Crystal record: In2SbI (P-6m2)

This crystal was derived from Ga2SbI (P-6m2; itself made from GaSe by substitution) by replacing Ga by In.

How was it computed?
VASP relaxed the cell in rev-vdW-DF2, with PBE PAW potentials (In_d, Sb, I), a 450 eV cutoff, Gaussian smearing of 0.1 eV.

Computing times, on virtual CPUs of a shared server
Method | k-points | One run
rev-vdW-DF2 (VASP) | 9×9×2 | 2.8 min on 8 CPUs
r2SCAN+rVV10 (VASP) | 9×9×2 | 26 min on 4 CPUs
One run is the wall time to compute the 8-atom cell from scratch, at fixed geometry with those k-points, plus any analysis of its bands, orbitals and charges, which differs between methods.

A machine-learned potential finds that this structure, once disturbed, distorts and gains at least 126 meV per atom. The density of states is a broadened average over interpolated bands, and can be 20% or more from the value at the Fermi level itself. The formation energy's elemental references include the I2 molecule.

What does the calculation predict?
Method | Formation energy (eV/atom) | Volume per atom (Å³) | Density of states at E_F (states/eV per atom)
rev-vdW-DF2 | −0.127 | 38.95 | 0.39

It has no band gap in rev-vdW-DF2, and the states at the Fermi level are mainly Sb p and In p. Local-orbital LDA in the program CP2K disagrees on the volume per atom, giving 35.46 Å³.

Where are the atoms?
The crystal is hexagonal (P-6m2). Its primitive cell in fractional coordinates:
a, b, c = 4.214, 4.214, 20.265 Å; α, β, γ = 90°, 90°, 120°
In 0 0 0.9298
In 0.3333 0.6667 0.4001
In 0.3333 0.6667 0.5999
In 0 0 0.0702
Sb 0.3333 0.6667 0.8547
Sb 0.3333 0.6667 0.1453
I 0 0 0.3014
I 0 0 0.6986